Tetragonal Ba2CoMoO6 from first principles

Ba2CoMoO6 was derived from Ba2FeMoO6 (Fm-3m) by rearranging the Fe and Mo atoms into a pattern of space group P4/mmm, then replacing Fe by Co.

We optimised the atoms and lattice with plane-wave PBEsol in VASP, keeping the symmetry. For comparison we relaxed it with the machine-learned potential MACE-MPA-0.

Computing times, on virtual CPUs of a shared server
Method | k-points | One run
PBEsol (VASP) | 8×8×4 | 3.5 min on 4 CPUs
MACE-MPA-0 | n/a | under 1 s on 1 CPU
One run is the wall time to compute the 10-atom cell from scratch, at fixed geometry with those k-points, plus any analysis of its bands, orbitals and charges, which differs between methods.

A machine-learned potential finds that this structure, once disturbed, distorts and gains at least 6 meV per atom. The density of states is a broadened average over interpolated bands, and can be 20% or more from the value at the Fermi level itself. PBEsol often misses the gap of magnetic compounds like this one. Bulk Ba2CoMoO6 was computed with parallel spins. At its relaxed geometry under PBEsol, one antiparallel start ends about 135 meV per magnetic atom higher, and no other order was tried.

{"space_group": "P4/mmm (No. 123)", "abc_angstrom": [3.956, 3.956, 8.261], "angles": [90, 90, 90], "sites": [["O", "2e", 0, 0.5, 0.5], ["O", "2f", 0, 0.5, 0], ["O", "2h", 0.5, 0.5, 0.2275], ["Co", "1d", 0.5, 0.5, 0.5], ["Mo", "1c", 0.5, 0.5, 0], ["Ba", "2g", 0, 0, 0.2736]]}

At 0 K, MACE-MPA-0 finds it unstable, with imaginary vibration at the zone centre (down to 166i cm⁻¹).

Property | PBEsol | MACE-MPA-0
Formation energy (eV/atom) | −2.256 | n/a
Spin moment per atom (μB) | 0.29 | n/a
Volume per atom (Å³) | 12.93 | 14.19
Bulk modulus (GPa) | n/a | 96
Density of states at E_F (states/eV per atom) | 0.38 | n/a

It has no band gap in PBEsol.